Relaxed structures from a DFT study of Si on Zn's site in ZnInGaO4 (R3m)

They can include metastable forms and reference structures, such as a clean host or a free molecule. Learned potentials proposed many of the starting structures, and made any amorphous part.

A periodic cell (Ga9In9O36SiZn8, charge +2), relaxed in r2SCAN:
63
Lattice="-4.966 -8.6013 0 4.966 -8.6013 0 -1.6553 -4.7785 8.5883" pbc="T T T"
Zn 1.629 -8.568 0.003
Zn -3.289 -5.736 0.024
Zn 3.267 -5.727 0.004
Zn -1.643 -2.885 0.024
O -0.003 -15.603 0.423
O -3.578 -9.403 0.436
O 3.577 -9.397 0.421
O -1.662 -12.405 0.545
O 1.643 -12.418 0.55
O -0.019 -9.562 0.544
O -1.638 -6.685 0.552
O 1.631 -6.677 0.555
O 0.004 -3.843 0.551
O -1.594 -14.358 2.378
O 1.608 -14.362 2.397
O -3.313 -11.413 2.427
O 3.31 -11.413 2.394
O -1.704 -8.626 2.425
O 1.706 -8.642 2.379
Ga -1.65 -12.421 2.512
Ga 1.657 -12.425 2.522
Ga 0.001 -9.563 2.511
Ga -1.659 -6.692 2.516
Ga 1.671 -6.699 2.505
Ga 0 -3.818 2.516
O 0 -17.202 2.552
Ga 0 -15.317 2.615
O 0.011 -11.474 2.553
Ga -3.335 -9.543 2.626
Ga 3.334 -9.544 2.617
O 0.003 -5.735 2.556
O -3.261 -15.321 4.435
O -1.659 -18.156 4.52
O -0.004 -15.291 4.519
O -1.689 -12.455 4.452
O 1.729 -12.467 4.485
O -5.009 -12.408 4.483
O -3.32 -9.551 4.535
O 0.009 -9.512 4.452
O -1.691 -6.661 4.483
In 0.001 -11.468 5.489
In 0.032 -5.753 5.461
In -0.006 -17.199 5.619
In -1.662 -14.334 5.585
In 1.631 -14.345 5.588
In -3.316 -11.474 5.58
In 3.307 -11.442 5.589
In -1.653 -8.594 5.581
In 1.65 -8.597 5.586
O -1.668 -16.239 6.621
O -3.353 -13.397 6.609
O 0.007 -13.359 6.623
O -1.638 -10.523 6.581
O 1.642 -10.528 6.625
O -0.006 -7.599 6.61
O -4.982 -10.529 6.651
O -3.305 -7.622 6.651
O -1.648 -4.781 6.848
Zn -1.655 -10.514 8.541
Si -1.654 -4.781 8.532
Zn -1.658 -16.246 8.574
Zn -3.31 -13.356 8.577
Zn -0.022 -7.658 8.577

A periodic cell (Ga25In25O100SiZn24, charge +2), relaxed in r2SCAN:
175
Lattice="-8.2766 -4.7785 8.5883 0 9.557 8.5883 -8.2766 4.7785 -8.5883" pbc="T T T"
O -8.275 4.779 -6.029
Ga -9.907 3.839 -5.949
Ga -6.645 3.838 -5.949
Ga -8.277 6.662 -5.949
O -9.925 3.829 -4.046
O -6.632 3.83 -4.045
O -8.278 6.682 -4.046
In -13.239 1.918 -3.056
In -3.321 1.918 -3.054
In -8.28 10.508 -3.055
In -9.931 1.907 -2.987
In -6.626 1.907 -2.989
In -11.592 4.786 -2.986
In -4.964 4.786 -2.989
In -9.94 7.647 -2.986
In -6.617 7.648 -2.987
In -8.277 4.78 -2.931
O -11.604 2.86 -1.966
O -4.954 2.861 -1.966
O -8.278 8.621 -1.966
O -8.278 2.853 -1.938
O -9.946 5.743 -1.938
O -6.609 5.744 -1.938
Zn -13.231 0.025 -0.028
Zn -3.327 0.027 -0.019
Zn -14.882 2.867 -0.016
Zn -11.583 2.872 0.004
Zn -8.279 2.86 0.035
Zn -4.98 2.876 0.004
Zn -1.686 2.871 -0.018
Zn -9.941 5.74 0.036
Zn -6.615 5.741 0.035
Zn -8.278 8.598 0.003
Zn -9.922 11.459 -0.014
Zn -6.635 11.452 -0.027
O -13.252 1.909 0.548
O -3.311 1.913 0.55
O -8.277 10.526 0.547
O -9.944 1.897 0.556
O -6.614 1.897 0.557
O -11.607 4.779 0.556
O -8.278 4.78 0.557
O -4.949 4.78 0.557
O -9.941 7.664 0.555
O -6.615 7.664 0.556
O -13.304 -0.034 2.411
O -3.249 -0.035 2.405
O -14.961 2.833 2.407
O -1.593 2.833 2.406
O -9.933 11.542 2.406
O -6.621 11.541 2.412
Ga -11.597 -0.964 2.521
Ga -8.277 -0.955 2.52
Ga -4.957 -0.964 2.522
O -9.946 -0.011 2.495
O -6.609 -0.011 2.499
Ga -13.26 1.902 2.517
Ga -9.938 1.907 2.521
Ga -6.617 1.907 2.523
Ga -3.294 1.903 2.519
O -11.606 2.857 2.5
O -8.278 2.861 2.493
O -4.949 2.858 2.504
Ga -14.912 4.776 2.522
Ga -11.594 4.777 2.521
Ga -8.277 4.779 2.523
Ga -4.959 4.778 2.523
Ga -1.642 4.777 2.522
O -13.259 5.729 2.496
O -9.938 5.738 2.492
O -6.616 5.739 2.493
O -3.295 5.73 2.499
Ga -13.243 7.646 2.519
Ga -3.311 7.647 2.52
Ga -9.933 7.654 2.521
Ga -6.62 7.655 2.521
O -11.59 8.619 2.496
O -8.277 8.625 2.499
O -4.963 8.62 2.495
Ga -11.591 10.527 2.522
Ga -8.276 10.535 2.516
Ga -4.963 10.527 2.521
O -11.617 -0.938 4.467
O -8.28 -0.931 4.469
O -4.938 -0.937 4.466
O -13.279 1.895 4.453
O -9.941 1.914 4.464
O -6.618 1.913 4.465
O -3.278 1.893 4.454
O -14.9 4.748 4.466
O -1.657 4.747 4.467
O -11.591 4.775 4.464
O -8.279 4.781 4.462
O -4.965 4.775 4.465
O -13.223 7.635 4.467
O -3.333 7.637 4.469
O -9.929 7.652 4.463
O -6.628 7.653 4.464
O -11.561 10.532 4.466
O -4.996 10.53 4.467
O -8.28 10.554 4.453
In -8.279 -2.826 5.532
In -9.94 0.015 5.538
In -6.618 0.014 5.539
In -11.591 2.868 5.53
In -8.279 2.873 5.534
In -4.966 2.868 5.529
In -13.236 5.726 5.536
In -9.93 5.734 5.537
In -6.628 5.734 5.535
In -3.32 5.726 5.539
In -14.867 8.585 5.522
In -11.576 8.601 5.535
In -8.279 8.605 5.53
In -4.982 8.602 5.538
In -1.691 8.584 5.532
O -9.929 -1.91 6.606
O -6.629 -1.909 6.607
O -11.583 0.968 6.613
O -8.279 0.963 6.595
O -4.974 0.968 6.613
O -13.232 3.826 6.612
O -9.935 3.823 6.598
O -6.622 3.824 6.594
O -3.325 3.824 6.614
O -14.897 6.7 6.6
O -11.585 6.69 6.594
O -8.278 6.693 6.598
O -4.973 6.689 6.595
O -1.661 6.697 6.608
O -9.93 9.547 6.612
O -6.629 9.548 6.612
O -13.249 9.553 6.599
O -3.31 9.555 6.605
Zn -11.572 0.963 8.587
Zn -8.277 0.985 8.556
Zn -4.984 0.962 8.588
Zn -13.231 3.837 8.587
Zn -9.929 3.827 8.561
Zn -6.625 3.826 8.555
Zn -3.324 3.837 8.588
Zn -11.572 6.682 8.554
Zn -8.278 6.686 8.562
Zn -4.989 6.679 8.556
Zn -9.937 9.541 8.587
Zn -6.619 9.542 8.586
O -8.28 -3.187 8.983
O -15.174 8.764 8.98
O -1.379 8.767 8.982
O -9.904 -0.016 9.139
O -6.653 -0.017 9.138
O -11.578 2.875 9.147
O -8.276 2.878 9.149
O -4.978 2.875 9.147
O -9.931 5.734 9.148
O -6.628 5.73 9.149
O -13.249 5.772 9.137
O -3.31 5.772 9.138
O -11.622 8.59 9.137
O -8.278 8.591 9.146
O -4.937 8.588 9.138
O -8.276 0.978 11.13
Ga -8.277 2.881 11.115
O -9.93 3.826 11.124
O -6.624 3.825 11.129
Ga -9.924 5.73 11.115
Ga -6.632 5.729 11.115
O -11.572 6.682 11.126
O -8.278 6.687 11.124
O -4.984 6.68 11.13
O -8.282 2.906 13.107
O -9.905 5.719 13.108
O -6.656 5.721 13.106
O -8.276 4.781 15.405
Si -8.276 4.781 17.074

A periodic cell (Ga9In9O36SiZn8, charge +2), relaxed in HSE06:
63
Lattice="-4.966 -8.6013 0 4.966 -8.6013 0 -1.6553 -4.7785 8.5883" pbc="T T T"
Zn -3.283 -5.743 0.019
Zn -1.635 -2.887 0.019
O 0.001 -15.614 0.407
O -3.587 -9.399 0.416
O 3.59 -9.396 0.404
O -1.669 -12.412 0.548
O -0.017 -9.553 0.548
O 1.649 -12.422 0.555
O -1.638 -6.688 0.564
O 1.637 -6.681 0.56
O 0.007 -3.84 0.564
O -1.591 -14.361 2.389
O 1.603 -14.362 2.415
O -3.317 -11.41 2.441
O 3.308 -11.409 2.414
O -1.709 -8.625 2.44
O 1.71 -8.644 2.39
Ga -1.649 -12.42 2.513
Ga 1.653 -12.423 2.526
O 0.01 -11.474 2.548
Ga 0 -9.564 2.513
Ga -1.663 -6.69 2.524
Ga 1.671 -6.699 2.504
Ga -0.004 -3.816 2.524
O 0 -17.203 2.561
Ga -0.001 -15.32 2.626
Ga -3.337 -9.542 2.638
Ga 3.335 -9.542 2.628
O 0.001 -5.735 2.559
O -3.268 -15.316 4.434
O -1.654 -18.156 4.525
O -0.002 -15.294 4.525
O 1.722 -12.462 4.491
O -5.01 -12.414 4.493
O -1.686 -12.448 4.452
O -3.321 -9.551 4.54
O 0.005 -9.519 4.452
O -1.686 -6.658 4.493
In -0.003 -11.466 5.496
In 0.034 -5.753 5.465
In -0.004 -17.2 5.625
In -1.661 -14.332 5.574
In 1.632 -14.344 5.587
In -3.315 -11.475 5.576
In 3.306 -11.444 5.589
In -1.652 -8.594 5.576
In 1.65 -8.598 5.574
O -1.671 -16.237 6.613
O -3.344 -13.396 6.595
O 0.001 -13.36 6.606
O -4.978 -10.528 6.641
O -1.641 -10.52 6.583
O 1.639 -10.523 6.607
O -3.303 -7.627 6.641
O -0.002 -7.608 6.596
O -1.654 -4.778 6.834
Si -1.653 -4.78 8.507
Zn -1.661 -16.244 8.573
Zn -3.317 -13.353 8.57
Zn -0.019 -13.346 8.579
Zn -1.655 -10.514 8.552
Zn 1.615 -10.514 8.579
Zn -0.028 -7.654 8.57

A periodic cell (Ga9In9O36SiZn8, charge +1, net moment 1 μB), relaxed in HSE06:
63
Lattice="-4.966 -8.6013 0 4.966 -8.6013 0 -1.6553 -4.7785 8.5883" pbc="T T T"
Zn -3.291 -5.746 0.02
Zn -1.641 -2.889 0.02
O -0.007 -15.622 0.407
O -3.597 -9.401 0.415
O 3.586 -9.396 0.407
O -1.672 -12.414 0.544
O -0.02 -9.558 0.545
O 1.643 -12.424 0.551
O -1.642 -6.69 0.558
O 1.632 -6.684 0.557
O 0.001 -3.844 0.558
O -1.598 -14.364 2.386
O 1.595 -14.367 2.406
O -3.323 -11.412 2.433
O 3.303 -11.41 2.407
O -1.716 -8.63 2.43
O 1.704 -8.645 2.391
O -0.006 -17.206 2.545
Ga -1.655 -12.423 2.513
Ga 1.649 -12.426 2.523
O 0.003 -11.476 2.545
Ga -0.005 -9.567 2.513
Ga -1.667 -6.693 2.523
Ga 1.666 -6.702 2.507
Ga -0.009 -3.82 2.523
Ga -0.008 -15.322 2.628
Ga -3.341 -9.546 2.641
Ga 3.328 -9.544 2.63
O -0.003 -5.738 2.556
O -3.271 -15.319 4.439
O -1.655 -18.16 4.527
O -0.006 -15.3 4.524
O -1.693 -12.454 4.452
O 1.718 -12.467 4.487
O -5.013 -12.415 4.492
O -3.328 -9.554 4.54
O 0.001 -9.52 4.453
O -1.692 -6.664 4.491
In -0.007 -11.473 5.492
In 0.027 -5.756 5.468
In -0.007 -17.203 5.631
In -1.663 -14.334 5.578
In 1.629 -14.348 5.588
In -3.318 -11.48 5.58
In 3.302 -11.451 5.59
In -1.656 -8.598 5.58
In 1.646 -8.603 5.577
O -1.675 -16.241 6.613
O -3.347 -13.402 6.6
O -0.001 -13.366 6.608
O -4.982 -10.532 6.642
O -1.644 -10.524 6.581
O 1.637 -10.528 6.608
O -3.307 -7.63 6.644
O -0.005 -7.612 6.599
O -1.659 -4.784 6.84
Zn -1.659 -10.518 8.547
Si -1.659 -4.784 8.507
Zn -1.666 -16.247 8.571
Zn -3.323 -13.359 8.573
Zn -0.021 -13.351 8.579
Zn 1.612 -10.516 8.58
Zn -0.031 -7.654 8.571

A periodic cell (Ga9In9O36SiZn8, charge +2), relaxed in DD-RSH-CAM:
63
Lattice="-4.966 -8.6013 0 4.966 -8.6013 0 -1.6553 -4.7785 8.5883" pbc="T T T"
Zn -3.281 -5.748 0.019
Zn -1.629 -2.887 0.019
O 0.001 -15.63 0.407
O -3.601 -9.39 0.411
O 3.604 -9.389 0.405
O -1.671 -12.412 0.559
O 1.653 -12.424 0.563
O -0.018 -9.55 0.559
O -1.639 -6.688 0.574
O 1.638 -6.681 0.57
O 0.006 -3.84 0.575
O -1.588 -14.364 2.396
O 1.601 -14.365 2.418
O -3.318 -11.406 2.444
O 3.309 -11.406 2.417
O -1.714 -8.626 2.443
O 1.714 -8.645 2.396
Ga -1.647 -12.42 2.517
Ga 1.652 -12.422 2.527
O 0.01 -11.474 2.535
Ga 0.001 -9.566 2.516
Ga -1.663 -6.69 2.528
Ga 1.671 -6.699 2.508
Ga -0.004 -3.816 2.528
O -0.001 -17.203 2.571
Ga 0 -15.322 2.637
Ga -3.34 -9.54 2.649
Ga 3.338 -9.542 2.639
O 0 -5.734 2.551
O -3.269 -15.315 4.435
O -1.653 -18.155 4.529
O -0.002 -15.295 4.528
O 1.722 -12.462 4.491
O -5.013 -12.418 4.496
O -1.682 -12.446 4.452
O -3.322 -9.55 4.544
O 0.005 -9.523 4.451
O -1.684 -6.654 4.496
In 0 -11.467 5.492
In 0.037 -5.756 5.461
In -0.005 -17.2 5.62
In -1.66 -14.332 5.564
In 1.63 -14.343 5.58
In -3.315 -11.475 5.565
In 3.304 -11.443 5.58
In -1.651 -8.594 5.565
In 1.65 -8.6 5.565
O -1.672 -16.237 6.603
O -3.34 -13.394 6.583
O 0 -13.361 6.596
O -4.978 -10.529 6.628
O -1.642 -10.52 6.573
O 1.64 -10.521 6.598
O -3.302 -7.626 6.628
O -0.002 -7.612 6.584
O -1.658 -4.775 6.844
Si -1.655 -4.78 8.501
Zn -1.662 -16.244 8.575
Zn -3.318 -13.348 8.572
Zn -0.016 -13.342 8.582
Zn -1.656 -10.513 8.556
Zn 1.613 -10.518 8.583
Zn -0.033 -7.655 8.572

A periodic cell (Ga9In9O36SiZn8, charge +1, net moment 1 μB), relaxed in DD-RSH-CAM:
63
Lattice="-4.966 -8.6013 0 4.966 -8.6013 0 -1.6553 -4.7785 8.5883" pbc="T T T"
Zn -3.29 -5.753 0.02
Zn -1.635 -2.886 0.019
O -0.006 -15.634 0.403
O -3.607 -9.395 0.407
O 3.597 -9.39 0.402
O -1.676 -12.418 0.556
O 1.649 -12.428 0.56
O -0.02 -9.553 0.556
O -1.644 -6.691 0.569
O 1.634 -6.685 0.564
O 0 -3.843 0.569
O -1.594 -14.368 2.393
O 1.593 -14.369 2.413
O -3.324 -11.408 2.439
O 3.303 -11.406 2.412
O -1.721 -8.63 2.437
O 1.708 -8.647 2.395
Ga -1.654 -12.424 2.514
Ga 1.648 -12.426 2.523
O 0.004 -11.477 2.533
Ga -0.005 -9.568 2.513
Ga -1.669 -6.693 2.524
Ga 1.667 -6.703 2.506
O -0.004 -5.738 2.545
Ga -0.01 -3.819 2.524
O -0.006 -17.206 2.571
Ga -0.007 -15.327 2.641
Ga 3.333 -9.543 2.642
Ga -3.346 -9.544 2.655
O -3.273 -15.319 4.435
O -1.689 -12.451 4.45
O 0 -9.524 4.449
O -1.659 -18.158 4.532
O -0.008 -15.299 4.532
O 1.714 -12.464 4.488
O -5.015 -12.42 4.492
O -3.325 -9.554 4.547
O -1.688 -6.66 4.491
In -0.008 -11.469 5.496
In 0.033 -5.759 5.465
In -0.008 -17.205 5.632
In -1.667 -14.337 5.573
In 1.629 -14.349 5.582
In -3.319 -11.48 5.574
In 3.303 -11.448 5.584
In -1.654 -8.598 5.574
In 1.645 -8.6 5.573
O -1.675 -16.242 6.607
O -3.346 -13.399 6.587
O -0.002 -13.365 6.594
O -4.981 -10.534 6.632
O -1.646 -10.524 6.573
O 1.637 -10.527 6.596
O -3.306 -7.631 6.631
O -0.006 -7.614 6.587
O -1.662 -4.78 6.833
Si -1.66 -4.783 8.492
Zn -1.667 -16.247 8.577
Zn -3.325 -13.355 8.573
Zn -0.018 -13.349 8.578
Zn -1.66 -10.517 8.554
Zn 1.612 -10.521 8.58
Zn -0.036 -7.654 8.572
